Hexagonal Rb3AsO4 from first principles

Rb3AsO4 was derived from Tl3PO4 (P63) by replacing P by As, then replacing Tl by Rb.

We optimised the atoms and lattice with plane-wave PBEsol, keeping the symmetry. We then ran the hybrid DD-PBE0+SOC on the result. For comparison we relaxed it with the hybrid HSE06 and the machine-learned potential SevenNet-0.

Computing times, on virtual CPUs of a shared Intel Xeon server
Method | k-points | One run
PBEsol | 3×3×5 | 1.7 min on 1 CPU
r2SCAN | 3×3×5 | 98 s on 1 CPU
DD-PBE0+SOC | 2×2×3 | 8.9 min on 4 CPUs
HSE06 | 2×2×3 | 2.5 min on 2 CPUs
SevenNet-0 | n/a | under 1 s on 1 CPU
One run is the wall time to compute the 16-atom cell from scratch, at fixed geometry with those k-points, plus any analysis of its bands, orbitals and charges, which differs between methods. One run of DD-PBE0+SOC leaves out the run for its permittivity. Semilocal runs correct the energies, forces and stresses of HSE06 for a coarse k-mesh, and a single run's time leaves them out.

DD-PBE0 is a dielectric-dependent global hybrid on PBE, whose share of exact exchange is 1/ε∞. By the cell's electronic permittivity in r2SCAN, 1/ε∞ is 46.7%. The HSE06 k-mesh is coarse, which can put its gap about 0.05 eV off.

Hexagonal, P63 (No. 173), with a = 9.099 Å, c = 5.824 Å
O 2b (1/3, 2/3, 0.188), 6c (0.4748, 0.3057, 0.070)
As 2b (1/3, 2/3, 0.481)
Rb 6c (0.0624, 0.3925, 0.024)

Rb has 4 O at 2.66 to 2.93 Å; As has 4 O at 1.71 Å.

At 0 K, PBEsol finds no imaginary vibration at the zone centre, though SevenNet-0 finds a vibration that is very soft or unstable.

Property | PBEsol | HSE06 | DD-PBE0+SOC | SevenNet-0
Band gap (eV) | 2.70 | 3.93 | 6.72 | n/a
Formation energy (eV/atom) | −1.673 | −1.666 | n/a | −1.666
Volume per atom (Å³) | 26.10 | 26.92 | n/a | 26.94
Mean static permittivity | 5.2 | n/a | n/a | n/a
Bulk modulus (GPa) | 10 | 9 | n/a | 8
Harmonic-mean electron mass (m_e) | 0.565 | 0.650 | n/a | n/a
Mean electronic permittivity | 2.25 | n/a | n/a | n/a
Shear modulus (GPa) | 4 | 4 | n/a | 3
Debye temperature from elasticity (K) | 120 | 120 | n/a | 103
Highest TO phonon at Γ (cm⁻¹) | 774 | 818 | n/a | 764

In PBEsol the gap is nearly direct; the valence edge is mainly O p.